Relaxed structures: SrCaO2

One point defect at a time was put into SrCaO2: O vacancy (next to 4 Ca and 2 Sr); Ca interstitial. The perfect cell has 32 atoms. Its lattice was held, and the atoms relaxed.

SrCaO2 (P4/mmm), relaxed in r2SCAN+D4:
{"group": "P4/mmm", "cell": {"a": 3.526, "c": 4.982}, "sites": [["Ca", "1d", 0.5, 0.5, 0.5], ["O", "1b", 0, 0, 0.5], ["O", "1c", 0.5, 0.5, 0], ["Sr", "1a", 0, 0, 0]]}

A neutral O vacancy (next to 4 Ca and 2 Sr) in SrCaO2 (P4/mmm), 32-atom cell, relaxed in r2SCAN:
{"group": "I4/mmm", "cell": {"a": 9.995, "c": 9.986}, "sites": [["Ca", "8i", 0, 0.2608, 0], ["Ca", "8j", 0, 0.2469, 0.5], ["O", "2b", 0, 0, 0.5], ["O", "4c", 0, 0.5, 0], ["O", "8h", 0.2462, 0.2462, 0.5], ["O", "16n", 0, 0.2509, 0.2504], ["Sr", "4d", 0, 0.5, 0.25], ["Sr", "4e", 0, 0, 0.2499], ["Sr", "8f", 0.25, 0.25, 0.25]]}

A neutral O vacancy (next to 4 Ca and 2 Sr) in SrCaO2 (P4/mmm), 32-atom cell, relaxed in PBEsol:
{"group": "I4/mmm", "cell": {"a": 9.931, "c": 9.92}, "sites": [["Ca", "8i", 0, 0.2608, 0], ["Ca", "8j", 0, 0.2469, 0.5], ["O", "2b", 0, 0, 0.5], ["O", "4c", 0, 0.5, 0], ["O", "8h", 0.2463, 0.2463, 0.5], ["O", "16n", 0, 0.2508, 0.2503], ["Sr", "4d", 0, 0.5, 0.25], ["Sr", "4e", 0, 0, 0.2498], ["Sr", "8f", 0.25, 0.25, 0.25]]}

A neutral O vacancy (next to 4 Ca and 2 Sr) in SrCaO2 (P4/mmm), 32-atom cell, relaxed in r2SCAN+D4:
{"group": "I4/mmm", "cell": {"a": 9.974, "c": 9.965}, "sites": [["Ca", "8i", 0, 0.2607, 0], ["Ca", "8j", 0, 0.247, 0.5], ["O", "2b", 0, 0, 0.5], ["O", "4c", 0, 0.5, 0], ["O", "8h", 0.2463, 0.2463, 0.5], ["O", "16n", 0, 0.2508, 0.2504], ["Sr", "4d", 0, 0.5, 0.25], ["Sr", "4e", 0, 0, 0.2497], ["Sr", "8f", 0.25, 0.25, 0.25]]}

A neutral Ca interstitial in SrCaO2 (P4/mmm), 32-atom cell, spin-polarized, relaxed in r2SCAN:
{"group": "Fmm2", "cell": {"a": 14.135, "b": 14.135, "c": 9.986}, "sites": [["Ca", "4a", 0, 0, 0.286], ["Ca", "8d", 0.1175, 0, 0.8659], ["Ca", "8d", 0.1622, 0, 0.4015], ["Ca", "16e", 0.1252, 0.2475, 0.8684], ["O", "8c", 0, 0.1205, 0.8662], ["O", "8c", 0, 0.1479, 0.3605], ["O", "8d", 0.1192, 0, 0.1449], ["O", "8d", 0.1356, 0, 0.6325], ["O", "16e", 0.1261, 0.2444, 0.6184], ["O", "16e", 0.2426, 0.1255, 0.8799], ["Sr", "8c", 0, 0.1181, 0.6115], ["Sr", "8c", 0, 0.1441, 0.1043], ["Sr", "16e", 0.2446, 0.1275, 0.1307]]}

A neutral Ca interstitial in SrCaO2 (P4/mmm), 32-atom cell, spin-polarized, relaxed in PBEsol:
{"group": "Fmm2", "cell": {"a": 14.044, "b": 14.044, "c": 9.92}, "sites": [["Ca", "4a", 0, 0, 0.2871], ["Ca", "8d", 0.1171, 0, 0.8642], ["Ca", "8d", 0.1633, 0, 0.3977], ["Ca", "16e", 0.1251, 0.2478, 0.8687], ["O", "8c", 0, 0.1214, 0.8667], ["O", "8c", 0, 0.1461, 0.3637], ["O", "8d", 0.12, 0, 0.1481], ["O", "8d", 0.1337, 0, 0.6289], ["O", "16e", 0.1261, 0.245, 0.6192], ["O", "16e", 0.2416, 0.1253, 0.8794], ["Sr", "8c", 0, 0.119, 0.6128], ["Sr", "8c", 0, 0.1432, 0.105], ["Sr", "16e", 0.2452, 0.1274, 0.1299]]}

A neutral Ca interstitial in SrCaO2 (P4/mmm), 32-atom cell, spin-polarized, relaxed in r2SCAN+D4:
{"group": "Fmm2", "cell": {"a": 14.105, "b": 14.105, "c": 9.965}, "sites": [["Ca", "4a", 0, 0, 0.2853], ["Ca", "8d", 0.1176, 0, 0.8665], ["Ca", "8d", 0.1617, 0, 0.4016], ["Ca", "16e", 0.1253, 0.2476, 0.8684], ["O", "8c", 0, 0.1206, 0.8662], ["O", "8c", 0, 0.1477, 0.3607], ["O", "8d", 0.1191, 0, 0.1437], ["O", "8d", 0.1355, 0, 0.6326], ["O", "16e", 0.1262, 0.2443, 0.6185], ["O", "16e", 0.2428, 0.1255, 0.88], ["Sr", "8c", 0, 0.118, 0.6117], ["Sr", "8c", 0, 0.1442, 0.1042], ["Sr", "16e", 0.2446, 0.1275, 0.1307]]}
